Relaxed structures: VGe

In VGe, a fraction x of the Ge atoms was replaced by Si. Every composition used one cell of 8 atoms with 4 of these sites, and the atoms and the lattice relaxed.

V4SiGe3 (R3), relaxed in PBEsol:
{"group": "R3", "cell": {"a": 6.787, "c": 8.244}, "sites": [["Ge", "9b", 0.0376, 0.7675, 0.1157], ["Si", "3a", 0, 0, 0.6546], ["V", "3a", 0, 0, 0.3639], ["V", "9b", 0.0928, 0.406, 0.5448]]}

V4SiGe3 (R3), relaxed in HSE06:
{"group": "R3", "cell": {"a": 6.799, "c": 8.21}, "sites": [["Ge", "9b", 0.0373, 0.7677, 0.116], ["Si", "3a", 0, 0, 0.6553], ["V", "3a", 0, 0, 0.3667], ["V", "9b", 0.0914, 0.4056, 0.5433]]}

V2SiGe (P21), relaxed in PBEsol:
{"group": "P2_1", "cell": {"a": 4.753, "b": 4.755, "c": 4.759, "beta": 90.66}, "sites": [["Ge", "2a", 0.1543, 0.8473, 0.0991], ["Si", "2a", 0.3483, 0.1546, 0.5944], ["V", "2a", 0.1418, 0.6382, 0.6094], ["V", "2a", 0.3646, 0.3599, 0.1138]]}

V2SiGe (P21), relaxed in HSE06:
{"group": "P2_1", "cell": {"a": 4.719, "b": 4.758, "c": 4.791, "beta": 91.67}, "sites": [["Ge", "2a", 0.15, 0.8449, 0.103], ["Si", "2a", 0.3463, 0.1592, 0.5952], ["V", "2a", 0.147, 0.6412, 0.6147], ["V", "2a", 0.3763, 0.3547, 0.1196]]}

V4Si3Ge (R3), relaxed in PBEsol:
{"group": "R3", "cell": {"a": 6.661, "c": 8.236}, "sites": [["Ge", "3a", 0, 0, 0.348], ["Si", "9b", 0.1048, 0.7044, 0.5513], ["V", "3a", 0, 0, 0.6406], ["V", "9b", 0.0169, 0.2579, 0.1191]]}

V4Si3Ge (R3), relaxed in HSE06:
{"group": "R3", "cell": {"a": 6.639, "c": 8.269}, "sites": [["Ge", "3a", 0, 0, 0.3493], ["Si", "9b", 0.1043, 0.7046, 0.5515], ["V", "3a", 0, 0, 0.6404], ["V", "9b", 0.0139, 0.2545, 0.1186]]}
